Computed properties of Nb5MoPt2 (P-4m2)

This crystal was derived from Mo3Al (Pm-3n) by replacing Al by Pt, then replacing 83.3% of the Mo by Nb in an ordered pattern.

How was it computed?
Structure relaxed by r2SCAN in the program VASP. Relaxed separately: PBEsol (GPAW) and the machine-learned potential SevenNet-0.

Computing times, on virtual CPUs of a shared Intel Xeon server
Method | k-points | One run
r2SCAN (VASP) | 7×7×7 | not given
r2SCAN (GPAW) | 7×7×7 | 3 min on 4 CPUs
PBEsol (GPAW) | 7×7×7 | 2.1 min on 2 CPUs
SevenNet-0 | n/a | under 1 s on 1 CPU
One run is the wall time to compute the 8-atom cell from scratch, at fixed geometry with those k-points, plus any analysis of its bands, orbitals and charges, which differs between methods.

The density of states is a broadened average over interpolated bands, and can be 20% or more from the value at the Fermi level itself.

What does the calculation predict?
Method | Formation energy (eV/atom) | Volume per atom (Å³) | Bulk modulus (GPa) | Density of states within 0.4 eV of E_F (states/eV per atom)
r2SCAN | −0.410 | 16.97 | n/a | 1.03
PBEsol | −0.371 | 16.56 | n/a | 1.09
SevenNet-0 | −0.402 | 17.33 | 209 | n/a

It has no band gap in r2SCAN.

What is known of its stability?
At 0 K, SevenNet-0 finds no imaginary vibration in a supercell of 64 atoms. Its r2SCAN energy of mixing from Mo3Pt and Nb3Pt in the Pm-3n structure is −5 meV/atom.

Where are the atoms?
data_Nb5MoPt2
_symmetry_space_group_name_H-M 'P-4m2'
_symmetry_Int_Tables_number 115
_cell_length_a 5.142
_cell_length_b 5.142
_cell_length_c 5.134
_cell_angle_alpha 90
_cell_angle_beta 90
_cell_angle_gamma 90
loop_
_atom_site_label
_atom_site_fract_x
_atom_site_fract_y
_atom_site_fract_z
Pt1 0 0.5 0.2659
Nb1 0.2509 0 0.2396
Nb2 0.5 0.5 0.5
Mo1 0.5 0.5 0